Relaxed structures: Li3TaO4

In Li3TaO4, one Ta atom in 4 was replaced by V, Nb or Sn. All runs used one cell of 32 atoms, in which the atoms and the lattice relaxed.

Li3TaO4 (C2/c), relaxed in r2SCAN+D3(BJ)-ATM:
{"group": "C2/c", "cell": {"a": 8.44, "b": 8.455, "c": 9.25, "beta": 117.09}, "sites": [["Li", "8f", 0.0418, 0.1028, 0.6251], ["Li", "8f", 0.1811, 0.3769, 0.864], ["Li", "8f", 0.1863, 0.1181, 0.3857], ["O", "8f", 0.0582, 0.3899, 0.6132], ["O", "8f", 0.0608, 0.1362, 0.1184], ["O", "8f", 0.1666, 0.376, 0.3631], ["O", "8f", 0.1949, 0.1253, 0.8683], ["Ta", "8f", 0.0797, 0.3581, 0.1248]]}

V substituting for Ta in Li3TaO4 (C2/c), 1 in 4, relaxed in r2SCAN:
32
Lattice="4.1894 -4.197 -0.0012 4.1971 4.2047 0.0123 -4.1495 0.0092 8.2451" pbc="T T T"
O 4.211 -2.943 0.993
V 4.39 -1.236 1.031
O 4.207 0.953 0.959
Li 6.3 1.05 0.96
Li 4.124 3.263 1.043
O 6.093 -1.053 1.075
O 2.2 -1.029 1.112
Li 2.125 1.026 1.122
O 4.107 -1.027 2.873
Ta 1.995 -1.177 3.043
O 0.11 -1.032 3.013
Li 4.215 1.02 2.953
O 2.118 -3.056 3.117
Li 2.213 3.332 3.103
Li -0.028 1.018 3.176
O 2.104 0.952 3.189
O 2.167 -0.931 5.034
O 2.132 3.066 5.111
Li 1.981 -3.298 5.156
Li 0.021 -1.023 5.155
Li 4.274 -0.972 5.17
O 4.143 1.072 5.22
Ta 2.265 1.187 5.159
O 0.152 1.02 5.283
Li 2.096 -1.047 7.141
O 2.023 1.031 7.134
Li 0.19 -3.253 7.209
O -1.979 1.057 7.187
Ta -0.104 1.175 7.278
O 0.016 3.063 7.306
Li -2.093 -0.993 7.356
O 0.022 -0.945 7.439

V substituting for Ta in Li3TaO4 (C2/c), 1 in 4, relaxed in PBEsol:
32
Lattice="4.1817 -4.1891 0.0004 4.1893 4.1966 0.0142 -4.1384 0.0096 8.2385" pbc="T T T"
O 4.199 -2.94 0.996
V 4.378 -1.23 1.032
O 4.2 0.948 0.964
Li 6.286 1.05 0.969
Li 4.117 3.255 1.044
O 2.202 -1.025 1.108
O 6.084 -1.049 1.075
Li 2.118 1.028 1.115
O 4.102 -1.023 2.877
Ta 1.997 -1.171 3.041
O 0.108 -1.03 3.011
Li 4.211 1.023 2.962
O 2.118 -3.054 3.113
Li 2.204 3.318 3.103
Li -0.023 1.02 3.168
O 2.099 0.954 3.186
O 2.166 -0.933 5.033
Li 0.023 -1.026 5.148
O 2.128 3.063 5.113
Li 1.988 -3.284 5.154
Li 4.266 -0.974 5.171
O 4.141 1.069 5.215
Ta 2.26 1.181 5.157
O 0.152 1.016 5.279
Li 2.098 -1.048 7.144
O 2.025 1.026 7.133
Li 0.185 -3.24 7.205
O -1.976 1.056 7.185
Li -2.084 -0.992 7.341
Ta -0.097 1.169 7.275
O 0.022 3.06 7.302
O 0.025 -0.945 7.432

V substituting for Ta in Li3TaO4 (C2/c), 1 in 4, relaxed in r2SCAN+D3(BJ)-ATM:
32
Lattice="4.1702 -4.1782 -0.0038 4.177 4.1849 0.0104 -4.1345 0.0104 8.2139" pbc="T T T"
O 4.19 -2.939 0.989
V 4.369 -1.232 1.025
O 4.188 0.943 0.958
Li 6.272 1.041 0.955
Li 4.09 3.26 1.037
O 6.072 -1.05 1.065
O 2.193 -1.026 1.1
Li 2.112 1.022 1.114
O 4.093 -1.027 2.868
Li 4.195 1.014 2.944
Ta 1.983 -1.174 3.029
O 0.1 -1.03 3.001
O 2.105 -3.051 3.099
Li 2.197 3.311 3.089
Li -0.031 1.011 3.161
O 2.092 0.951 3.17
O 2.154 -0.931 5.018
Li 1.975 -3.279 5.134
Li 0.021 -1.017 5.139
Li 4.254 -0.966 5.141
Ta 2.254 1.184 5.137
O 2.12 3.061 5.095
O 4.129 1.069 5.191
O 0.144 1.019 5.256
Li 2.083 -1.041 7.112
O 2.016 1.028 7.11
Li 0.182 -3.232 7.18
O -1.981 1.055 7.163
Ta -0.108 1.172 7.249
Li -2.09 -0.984 7.321
O 0.011 3.058 7.276
O 0.019 -0.945 7.401

Nb substituting for Ta in Li3TaO4 (C2/c), 1 in 4, relaxed in r2SCAN:
32
Lattice="4.2363 -4.2454 -0.0034 4.2397 4.2488 -0.0042 -4.2121 -0.0024 8.2678" pbc="T T T"
O 4.254 0.948 0.927
Li 6.402 1.021 0.935
O 4.252 -3.082 0.97
Nb 4.403 -1.218 1.027
Li 4.085 3.36 1.03
O 2.238 -1.051 1.134
O 6.263 -1.057 1.087
Li 2.146 1.032 1.125
O 0.106 -1.059 3.045
O 4.112 -1.049 2.988
Li 4.241 1.047 2.997
Ta 1.984 -1.201 3.093
Li 2.313 3.385 3.103
O 2.115 -3.08 3.154
O 2.115 0.934 3.197
Li -0.045 1.007 3.204
Li 4.302 -1.006 5.08
O 2.147 -0.928 5.06
O 2.148 3.083 5.104
Li 1.952 -3.375 5.165
Li 0.021 -1.045 5.248
O 4.154 1.064 5.22
Ta 2.278 1.204 5.16
O 0.148 1.053 5.269
Li 2.134 -1.047 7.122
O 2.011 1.052 7.127
Li 0.199 -3.384 7.222
O -2 1.062 7.177
Ta -0.123 1.201 7.24
Li -2.147 -1.009 7.33
O 0.009 -0.928 7.337
O 0.007 3.082 7.286

Nb substituting for Ta in Li3TaO4 (C2/c), 1 in 4, relaxed in PBEsol:
32
Lattice="4.2271 -4.2358 -0.0021 4.2302 4.2389 -0.0026 -4.1998 -0.0021 8.2629" pbc="T T T"
O 4.246 0.946 0.931
Li 6.385 1.021 0.947
O 4.241 -3.075 0.975
Nb 4.388 -1.21 1.028
Li 4.082 3.345 1.032
O 6.25 -1.055 1.086
O 2.235 -1.045 1.131
Li 2.137 1.034 1.116
O 0.104 -1.056 3.044
O 4.107 -1.044 2.989
Li 4.235 1.047 3.004
O 2.115 -3.077 3.15
Ta 1.985 -1.195 3.092
Li 2.299 3.367 3.102
O 2.11 0.935 3.194
Li -0.04 1.007 3.191
Li 4.292 -1.006 5.088
O 2.145 -0.93 5.06
O 2.143 3.079 5.106
Li 1.959 -3.358 5.164
Li 0.02 -1.045 5.238
O 4.151 1.061 5.217
Ta 2.271 1.197 5.159
O 0.147 1.047 5.265
Li 2.133 -1.048 7.13
O 2.011 1.046 7.127
Li 0.192 -3.365 7.22
O -1.997 1.059 7.177
Ta -0.116 1.194 7.238
Li -2.137 -1.009 7.318
O 0.011 -0.93 7.333
O 0.013 3.078 7.281

Nb substituting for Ta in Li3TaO4 (C2/c), 1 in 4, relaxed in r2SCAN+D3(BJ)-ATM:
32
Lattice="4.2159 -4.2253 -0.006 4.2191 4.2285 -0.0066 -4.1965 -0.0022 8.2426" pbc="T T T"
O 4.234 0.947 0.926
Li 6.373 1.012 0.932
O 4.231 -3.076 0.969
Nb 4.382 -1.215 1.021
Li 4.068 3.339 1.025
O 6.24 -1.056 1.075
O 2.222 -1.047 1.124
Li 2.134 1.026 1.116
O 0.096 -1.057 3.038
O 4.097 -1.046 2.981
Li 4.219 1.04 2.988
O 2.103 -3.075 3.138
Ta 1.972 -1.198 3.081
Li 2.294 3.362 3.091
O 2.101 0.934 3.18
Li -0.05 0.997 3.188
O 2.135 -0.928 5.046
Li 1.945 -3.353 5.147
Li 4.282 -0.997 5.063
Ta 2.265 1.201 5.141
O 2.134 3.078 5.09
Li 0.018 -1.038 5.228
O 0.139 1.05 5.246
O 4.139 1.062 5.196
Li 2.119 -1.04 7.101
O 2.003 1.048 7.107
Li 0.188 -3.361 7.198
O -2.003 1.06 7.159
Ta -0.128 1.198 7.216
Li -2.144 -1 7.303
O 0.003 -0.928 7.307
O 0.003 3.076 7.258

Sn substituting for Ta in Li3TaO4 (C2/c), 1 in 4, spin-polarized, relaxed in r2SCAN:
32
Lattice="4.2621 -4.2594 -0.0042 4.2398 4.237 -0.0171 -4.2379 -0.0012 8.3416" pbc="T T T"
O 4.265 0.976 0.909
Li 6.376 1.054 0.904
O 4.309 -3.152 0.991
Sn 4.312 -1.124 1.032
Li 4.139 3.291 1.023
O 6.34 -1.094 1.072
O 2.214 -1.076 1.158
Li 2.146 1.036 1.16
O 0.119 -1.082 3.081
O 4.093 -1.066 3.072
Li 4.249 1.012 3.062
Li 2.313 3.341 3.093
O 2.109 -3.114 3.192
Ta 1.996 -1.233 3.17
O 2.115 0.918 3.241
Li -0.031 1.003 3.161
Li 4.327 -1.034 5.09
O 2.144 -0.944 5.111
O 2.145 3.068 5.132
Li 1.943 -3.42 5.203
Ta 2.285 1.194 5.206
Li 0.026 -1.059 5.315
O 0.145 1.044 5.301
O 4.157 1.044 5.256
Li 2.11 -1.058 7.237
O -2.027 1.069 7.208
O 2.009 1.062 7.17
Ta -0.152 1.192 7.243
Li 0.208 -3.382 7.316
O -0.005 -0.904 7.337
O 0.005 3.071 7.323
Li -2.162 -1.01 7.357

Sn substituting for Ta in Li3TaO4 (C2/c), 1 in 4, spin-polarized, relaxed in PBEsol:
32
Lattice="4.2404 -4.2439 -0.008 4.2437 4.2471 -0.0184 -4.2342 -0.0116 8.3354" pbc="T T T"
O 4.263 0.98 0.907
Li 6.423 1.006 0.921
O 4.261 -3.155 0.986
Sn 4.323 -1.135 1.028
Li 4.111 3.335 1.023
O 6.341 -1.064 1.064
Li 2.116 1.065 1.135
O 2.209 -1.057 1.154
Li 4.238 1.036 3.038
O 0.104 -1.074 3.08
O 4.082 -1.055 3.079
Li 2.308 3.352 3.087
O 2.094 -3.102 3.197
Ta 1.985 -1.22 3.152
O 2.103 0.929 3.23
Li -0.04 1.008 3.163
Li 4.305 -1.011 5.097
O 2.136 -0.932 5.101
O 2.139 3.078 5.128
Li 1.931 -3.4 5.197
O 4.15 1.055 5.246
Ta 2.274 1.201 5.194
Li 0.023 -1.064 5.301
O 0.143 1.039 5.297
Li 2.112 -1.046 7.23
O -2.023 1.066 7.203
O 2.006 1.063 7.159
Ta -0.142 1.19 7.249
Li 0.181 -3.369 7.309
O -0.002 -0.908 7.316
O 0.01 3.074 7.311
Li -2.162 -1.018 7.359

Sn substituting for Ta in Li3TaO4 (C2/c), 1 in 4, spin-polarized, relaxed in r2SCAN+D3(BJ)-ATM:
32
Lattice="4.2389 -4.2384 -0.0074 4.2197 4.2191 -0.02 -4.2224 -0.0024 8.3151" pbc="T T T"
O 4.247 0.972 0.907
Li 6.35 1.038 0.903
O 4.281 -3.145 0.987
Sn 4.292 -1.121 1.024
Li 4.122 3.28 1.019
O 2.197 -1.068 1.147
O 6.315 -1.092 1.059
Li 2.132 1.027 1.148
Li 4.223 1.011 3.04
O 0.106 -1.079 3.075
O 4.076 -1.063 3.062
Li 2.295 3.319 3.081
O 2.096 -3.107 3.173
Ta 1.981 -1.229 3.155
O 2.1 0.919 3.222
Li -0.037 1.002 3.157
Li 4.302 -1.014 5.076
O 2.13 -0.945 5.096
O 2.131 3.063 5.117
Li 1.933 -3.395 5.181
O 4.141 1.042 5.229
Ta 2.271 1.192 5.185
Li 0.027 -1.056 5.294
O 0.135 1.039 5.278
O 2 1.056 7.147
Li 2.097 -1.05 7.212
O -2.029 1.066 7.19
Ta -0.156 1.189 7.219
Li 0.193 -3.357 7.291
Li -2.161 -1 7.332
O -0.01 -0.907 7.306
O 0 3.066 7.293
